Crystal record: Mg6ZnGa (Pm-3)

This crystal was derived from Mg6ZnAl (Pm-3) by replacing Al by Ga.

Method
We optimised the atoms and lattice with plane-wave r2SCAN in our DFT code, keeping the symmetry. For comparison we relaxed it with the hybrid HSE06 (our DFT code), PBEsol (our DFT code) and the machine-learned potential PET-OMAD-S.

Computing times, on virtual CPUs of a shared AMD EPYC server
Method | k-points | One run
r2SCAN (our DFT code) | 7×7×7 | 33 s on 1 CPU
PBEsol (our DFT code) | 7×7×7 | 21 s on 1 CPU
MS-PBEl (VASP) | 7×7×7 | not given
r2SCAN+D3(BJ) (GPAW) | 7×7×7 | not given
N12-SX (VASP) | 6×6×6 | not given
HSE06 (our DFT code) | 6×6×6 | 34 s on 4 CPUs
PET-OMAD-S | n/a | under 1 s on 1 CPU
One run is the wall time to compute the 8-atom cell from scratch, at fixed geometry with those k-points, plus any analysis of its bands, orbitals and charges, which differs between methods. N12-SX (VASP) takes its exact exchange from every second k-point along each axis.

The resistivity is only the part that phonons cause in a perfect, ordered crystal, by the Boltzmann equation with harmonic phonons and no thermal expansion. In tests, half of 74 compounds measured 1.1 to 2 times r2SCAN's value, or 1.2 to 2.1 times PBEsol's, in part from their defects. A quarter measured more, carbides often several times as much, and a few about a third less than was computed. HSE06 tends to make a metal's bands too wide and its moments too large, so a GGA is often nearer to measurement. The density of states is a broadened average over interpolated bands, and can be 20% or more from the value at the Fermi level itself.

Structure
data_Mg6ZnGa
_symmetry_space_group_name_H-M 'Pm-3'
_symmetry_Int_Tables_number 200
_cell_length_a 5.436
_cell_length_b 5.436
_cell_length_c 5.436
_cell_angle_alpha 90
_cell_angle_beta 90
_cell_angle_gamma 90
loop_
_atom_site_label
_atom_site_fract_x
_atom_site_fract_y
_atom_site_fract_z
Mg1 0 0.5 0.2492
Ga1 0.5 0.5 0.5
Zn1 0 0 0

Properties
Property | r2SCAN | HSE06 | PBEsol | PET-OMAD-S
Formation energy (eV/atom) | −0.024 | −0.028 | −0.027 | −0.025
Volume per atom (Å³) | 20.08 | 20.60 | 20.03 | 20.02
Resistivity from phonons at 300 K (mean over directions), in μΩ cm | 16.5 | n/a | 15.8 | n/a
Bulk modulus (GPa) | n/a | 42 | 43 | 40
Density of states at E_F (states/eV per atom) | 0.30 | 0.27 | 0.31 | n/a
Highest phonon at Γ (cm⁻¹) | n/a | 386 | 390 | 388

It has no band gap in r2SCAN. It has none in N12-SX or HSE06 either.

Stability
At 0 K, r2SCAN finds no imaginary vibration in a supercell of 64 atoms.